Relaxed structures: Cu3Sc3SiSe8

Biaxial strain was applied to Cu3Sc3SiSe8 in the (001) plane. Positive strain is tensile. The atoms and the rest of the lattice relaxed, so that the only stress is the imposed one.

Cu3Sc3SiSe8 (P-4), -1.2% biaxial strain in the (001) plane, relaxed in HSE06:
{"group": "P-4", "cell": {"a": 5.741, "c": 11.334}, "sites": [["Cu", "1a", 0, 0, 0], ["Cu", "2g", 0, 0.5, 0.264], ["Sc", "1c", 0.5, 0.5, 0], ["Sc", "2g", 0, 0.5, 0.7361], ["Se", "4h", 0.2301, 0.2502, 0.3953], ["Se", "4h", 0.2362, 0.7484, 0.1324], ["Si", "1b", 0, 0, 0.5]]}

Cu3Sc3SiSe8 (P-4), -1.2% biaxial strain in the (001) plane, relaxed in PBEsol:
{"group": "P-4", "cell": {"a": 5.621, "c": 11.25}, "sites": [["Cu", "1a", 0, 0, 0], ["Cu", "2g", 0, 0.5, 0.2654], ["Sc", "1c", 0.5, 0.5, 0], ["Sc", "2g", 0, 0.5, 0.7384], ["Se", "4h", 0.2257, 0.7473, 0.132], ["Se", "4h", 0.2361, 0.2604, 0.396], ["Si", "1b", 0, 0, 0.5]]}

Cu3Sc3SiSe8 (P-4), -1.2% biaxial strain in the (001) plane, relaxed in r2SCAN:
{"group": "P-4", "cell": {"a": 5.693, "c": 11.322}, "sites": [["Cu", "1a", 0, 0, 0], ["Cu", "2g", 0, 0.5, 0.2638], ["Sc", "1c", 0.5, 0.5, 0], ["Sc", "2g", 0, 0.5, 0.7376], ["Se", "4h", 0.2301, 0.7479, 0.1318], ["Se", "4h", 0.2309, 0.2546, 0.3946], ["Si", "1b", 0, 0, 0.5]]}

Cu3Sc3SiSe8 (P-4), -1.2% biaxial strain in the (001) plane, relaxed in r2SCAN+SOC:
{"group": "P-4", "cell": {"a": 5.693, "c": 11.323}, "sites": [["Cu", "1a", 0, 0, 0], ["Cu", "2g", 0, 0.5, 0.2638], ["Sc", "1c", 0.5, 0.5, 0], ["Sc", "2g", 0, 0.5, 0.7376], ["Se", "4h", 0.2301, 0.7479, 0.1318], ["Se", "4h", 0.231, 0.2546, 0.3946], ["Si", "1b", 0, 0, 0.5]]}

Cu3Sc3SiSe8 (P-4), -2.4% biaxial strain in the (001) plane, relaxed in HSE06:
{"group": "P-4", "cell": {"a": 5.672, "c": 11.519}, "sites": [["Cu", "1a", 0, 0, 0], ["Cu", "2g", 0, 0.5, 0.2651], ["Sc", "1c", 0.5, 0.5, 0], ["Sc", "2g", 0, 0.5, 0.7367], ["Se", "4h", 0.2328, 0.2515, 0.3959], ["Se", "4h", 0.2347, 0.7478, 0.1324], ["Si", "1b", 0, 0, 0.5]]}

Cu3Sc3SiSe8 (P-4), -2.4% biaxial strain in the (001) plane, relaxed in PBEsol:
{"group": "P-4", "cell": {"a": 5.553, "c": 11.445}, "sites": [["Cu", "1a", 0, 0, 0], ["Cu", "2g", 0, 0.5, 0.2666], ["Sc", "1c", 0.5, 0.5, 0], ["Sc", "2g", 0, 0.5, 0.7389], ["Se", "4h", 0.2244, 0.7464, 0.1321], ["Se", "4h", 0.2391, 0.2615, 0.3965], ["Si", "1b", 0, 0, 0.5]]}

Cu3Sc3SiSe8 (P-4), -2.4% biaxial strain in the (001) plane, relaxed in r2SCAN:
{"group": "P-4", "cell": {"a": 5.624, "c": 11.511}, "sites": [["Cu", "1a", 0, 0, 0], ["Cu", "2g", 0, 0.5, 0.2649], ["Sc", "1c", 0.5, 0.5, 0], ["Sc", "2g", 0, 0.5, 0.7381], ["Se", "4h", 0.2289, 0.7473, 0.1319], ["Se", "4h", 0.2336, 0.2558, 0.3952], ["Si", "1b", 0, 0, 0.5]]}

Cu3Sc3SiSe8 (P-4), -2.4% biaxial strain in the (001) plane, relaxed in r2SCAN+SOC:
{"group": "P-4", "cell": {"a": 5.624, "c": 11.512}, "sites": [["Cu", "1a", 0, 0, 0], ["Cu", "2g", 0, 0.5, 0.2649], ["Sc", "1c", 0.5, 0.5, 0], ["Sc", "2g", 0, 0.5, 0.7381], ["Se", "4h", 0.2288, 0.7473, 0.1319], ["Se", "4h", 0.2337, 0.2559, 0.3952], ["Si", "1b", 0, 0, 0.5]]}

Cu3Sc3SiSe8 (P-4), -3.6% biaxial strain in the (001) plane, relaxed in HSE06:
{"group": "P-4", "cell": {"a": 5.602, "c": 11.697}, "sites": [["Cu", "1a", 0, 0, 0], ["Cu", "2g", 0, 0.5, 0.2661], ["Sc", "1c", 0.5, 0.5, 0], ["Sc", "2g", 0, 0.5, 0.7371], ["Se", "4h", 0.2333, 0.7472, 0.1325], ["Se", "4h", 0.2356, 0.253, 0.3965], ["Si", "1b", 0, 0, 0.5]]}

Cu3Sc3SiSe8 (P-4), -3.6% biaxial strain in the (001) plane, relaxed in PBEsol:
{"group": "P-4", "cell": {"a": 5.485, "c": 11.633}, "sites": [["Cu", "1a", 0, 0, 0], ["Cu", "2g", 0, 0.5, 0.2675], ["Sc", "1c", 0.5, 0.5, 0], ["Sc", "2g", 0, 0.5, 0.7391], ["Se", "4h", 0.2234, 0.7459, 0.1322], ["Se", "4h", 0.242, 0.263, 0.3971], ["Si", "1b", 0, 0, 0.5]]}

Cu3Sc3SiSe8 (P-4), -3.6% biaxial strain in the (001) plane, relaxed in r2SCAN:
{"group": "P-4", "cell": {"a": 5.555, "c": 11.694}, "sites": [["Cu", "1a", 0, 0, 0], ["Cu", "2g", 0, 0.5, 0.2658], ["Sc", "1c", 0.5, 0.5, 0], ["Sc", "2g", 0, 0.5, 0.7384], ["Se", "4h", 0.2278, 0.7468, 0.132], ["Se", "4h", 0.2363, 0.2573, 0.3957], ["Si", "1b", 0, 0, 0.5]]}

Cu3Sc3SiSe8 (P-4), -3.6% biaxial strain in the (001) plane, relaxed in r2SCAN+SOC:
{"group": "P-4", "cell": {"a": 5.554, "c": 11.695}, "sites": [["Cu", "1a", 0, 0, 0], ["Cu", "2g", 0, 0.5, 0.2658], ["Sc", "1c", 0.5, 0.5, 0], ["Sc", "2g", 0, 0.5, 0.7384], ["Se", "4h", 0.2277, 0.7468, 0.132], ["Se", "4h", 0.2363, 0.2573, 0.3957], ["Si", "1b", 0, 0, 0.5]]}

Cu3Sc3SiSe8 (P-4), -3.6% biaxial strain in the (001) plane, other dimensions held, relaxed in HSE06:
{"group": "P-4", "cell": {"a": 5.602, "c": 11.141}, "sites": [["Cu", "1a", 0, 0, 0], ["Cu", "2g", 0, 0.5, 0.2674], ["Sc", "1c", 0.5, 0.5, 0], ["Sc", "2g", 0, 0.5, 0.7356], ["Se", "4h", 0.2305, 0.7476, 0.1332], ["Se", "4h", 0.2379, 0.2588, 0.3992], ["Si", "1b", 0, 0, 0.5]]}

Cu3Sc3SiSe8 (P-4), -3.6% biaxial strain in the (001) plane, other dimensions held, relaxed in PBEsol:
{"group": "P-4", "cell": {"a": 5.485, "c": 11.045}, "sites": [["Cu", "1a", 0, 0, 0], ["Cu", "2g", 0, 0.5, 0.2706], ["Sc", "1c", 0.5, 0.5, 0], ["Sc", "2g", 0, 0.5, 0.7385], ["Se", "4h", 0.2205, 0.745, 0.1332], ["Se", "4h", 0.2463, 0.2675, 0.4006], ["Si", "1b", 0, 0, 0.5]]}

Cu3Sc3SiSe8 (P-4), -3.6% biaxial strain in the (001) plane, other dimensions held, relaxed in r2SCAN:
{"group": "P-4", "cell": {"a": 5.555, "c": 11.125}, "sites": [["Cu", "1a", 0, 0, 0], ["Cu", "2g", 0, 0.5, 0.2675], ["Sc", "1c", 0.5, 0.5, 0], ["Sc", "2g", 0, 0.5, 0.7372], ["Se", "4h", 0.2252, 0.7469, 0.1328], ["Se", "4h", 0.2392, 0.2624, 0.3985], ["Si", "1b", 0, 0, 0.5]]}

Cu3Sc3SiSe8 (P-4), -3.6% biaxial strain in the (001) plane, other dimensions held, relaxed in r2SCAN+SOC:
{"group": "P-4", "cell": {"a": 5.554, "c": 11.127}, "sites": [["Cu", "1a", 0, 0, 0], ["Cu", "2g", 0, 0.5, 0.2675], ["Sc", "1c", 0.5, 0.5, 0], ["Sc", "2g", 0, 0.5, 0.7372], ["Se", "4h", 0.2251, 0.7469, 0.1328], ["Se", "4h", 0.2392, 0.2624, 0.3985], ["Si", "1b", 0, 0, 0.5]]}
